Relaxed structures: Cs2LiYCl6

In Cs2LiYCl6, every Y atom was replaced by In, La or Lu. Each began in the structure of Cs2LiYCl6, and the atoms and the lattice relaxed within its symmetry.

Cs2LiLaCl6 (Fm-3m), relaxed in PBE (Quantum ESPRESSO):
{"group": "Fm-3m", "cell": {"a": 10.844}, "sites": [["Cl", "24e", 0, 0, 0.2564], ["Cs", "8c", 0.25, 0.25, 0.25], ["La", "4a", 0, 0, 0], ["Li", "4b", 0, 0, 0.5]]}

Cs2LiLuCl6 (Fm-3m), relaxed in PBE (Quantum ESPRESSO):
{"group": "Fm-3m", "cell": {"a": 10.525}, "sites": [["Cl", "24e", 0, 0, 0.2462], ["Cs", "8c", 0.25, 0.25, 0.25], ["Li", "4b", 0, 0, 0.5], ["Lu", "4a", 0, 0, 0]]}

Cs2LiLaCl6 (Fm-3m), held on the lattice of Cs2LiYCl6, relaxed in PBE (Quantum ESPRESSO):
{"group": "Fm-3m", "cell": {"a": 10.617}, "sites": [["Cl", "24e", 0, 0, 0.2595], ["Cs", "8c", 0.25, 0.25, 0.25], ["La", "4a", 0, 0, 0], ["Li", "4b", 0, 0, 0.5]]}
